Relaxed structures: Li4NbO4

Biaxial strain was applied to Li4NbO4 in the (001) plane. Positive strain is tensile. Indices refer to the conventional cell of the ordered crystal (I4/m). The atoms and the rest of the lattice relaxed, so that the only stress is the imposed one.

Li4NbO4 (I4/m), +0.5% biaxial strain in the (001) plane, relaxed in PBEsol (Quantum ESPRESSO):
{"group": "I4/m", "cell": {"a": 7.668, "c": 3.245}, "sites": [["Li", "8h", 0.1569, 0.333, 0], ["Nb", "2a", 0, 0, 0], ["O", "8h", 0.0795, 0.7601, 0]]}

Li4NbO4 (I4/m), +1.5% biaxial strain in the (001) plane, relaxed in PBEsol (Quantum ESPRESSO):
{"group": "I4/m", "cell": {"a": 7.744, "c": 3.219}, "sites": [["Li", "8h", 0.1562, 0.3311, 0], ["Nb", "2a", 0, 0, 0], ["O", "8h", 0.0792, 0.7622, 0]]}

Li4NbO4 (I4/m), +1.5% biaxial strain in the (001) plane, other dimensions held, relaxed in PBEsol (Quantum ESPRESSO):
{"group": "I4/m", "cell": {"a": 7.744, "c": 3.258}, "sites": [["Li", "8h", 0.1571, 0.3316, 0], ["Nb", "2a", 0, 0, 0], ["O", "8h", 0.0793, 0.762, 0]]}
